Relaxed structures: SiC

In strained SiC, one Si atom in 18 was replaced by B, P or In. All runs used one cell of 36 atoms, in which the atoms and the lattice normal to the strained plane relaxed.

SiC (P63mc), under -0.75% of biaxial strain in the (0001) plane, relaxed in PBEsol (GPAW):
{"group": "P6_3mc", "cell": {"a": 3.052, "c": 5.071}, "sites": [["C", "2b", "1/3", "2/3", 0.8747], ["Si", "2b", "1/3", "2/3", 0.5003]]}

B substituting for Si in SiC (P63mc), under -0.75% of biaxial strain in the (0001) plane, 1 in 18, relaxed in PBEsol (GPAW):
{"group": "R3m", "cell": {"a": 9.157, "c": 15.125}, "sites": [["B", "3a", 0, 0, 0.0571], ["C", "3a", 0, 0, 0.1715], ["C", "3a", 0, 0, 0.5135], ["C", "3a", 0, 0, 0.8464], ["C", "9b", 0.2062, 0.1031, 0.017], ["C", "9b", 0.2214, 0.1107, 0.3459], ["C", "9b", 0.2221, 0.4442, 0.3472], ["C", "18c", 0.0009, 0.3335, 0.5141], ["Si", "3a", 0, 0, 0.3888], ["Si", "3a", 0, 0, 0.7223], ["Si", "9b", 0.2189, 0.1095, 0.2201], ["Si", "9b", 0.2192, 0.1096, 0.8916], ["Si", "9b", 0.2221, 0.4443, 0.2224], ["Si", "18c", 0.0001, 0.3299, 0.0555]]}

P substituting for Si in SiC (P63mc), under -0.75% of biaxial strain in the (0001) plane, 1 in 18, spin-polarized, relaxed in PBEsol (GPAW):
{"group": "R3m", "cell": {"a": 9.157, "c": 15.186}, "sites": [["C", "3a", 0, 0, 0.1758], ["C", "3a", 0, 0, 0.5135], ["C", "3a", 0, 0, 0.847], ["C", "9b", 0.2155, 0.1078, 0.0149], ["C", "9b", 0.2213, 0.1106, 0.3461], ["C", "9b", 0.222, 0.111, 0.6804], ["C", "18c", 0.0001, 0.333, 0.5139], ["P", "3a", 0, 0, 0.0562], ["Si", "3a", 0, 0, 0.3892], ["Si", "3a", 0, 0, 0.7226], ["Si", "9b", 0.2214, 0.1107, 0.8888], ["Si", "9b", 0.2216, 0.4432, 0.8885], ["Si", "9b", 0.2217, 0.1109, 0.556], ["Si", "18c", 0.0017, 0.3344, 0.0563]]}

In substituting for Si in SiC (P63mc), under -0.75% of biaxial strain in the (0001) plane, 1 in 18, spin-polarized, relaxed in PBEsol (GPAW):
{"group": "R3m", "cell": {"a": 9.157, "c": 15.429}, "sites": [["C", "3a", 0, 0, 0.1963], ["C", "3a", 0, 0, 0.5137], ["C", "3a", 0, 0, 0.8467], ["C", "9b", 0.21, 0.4201, 0.6735], ["C", "9b", 0.221, 0.442, 0.0156], ["C", "9b", 0.222, 0.4439, 0.3464], ["C", "18c", 0.0019, 0.335, 0.8458], ["In", "3a", 0, 0, 0.0598], ["Si", "3a", 0, 0, 0.3893], ["Si", "3a", 0, 0, 0.7221], ["Si", "9b", 0.2206, 0.4411, 0.5537], ["Si", "9b", 0.2213, 0.4426, 0.8925], ["Si", "9b", 0.2219, 0.4438, 0.2221], ["Si", "18c", 0.0011, 0.3342, 0.3893]]}
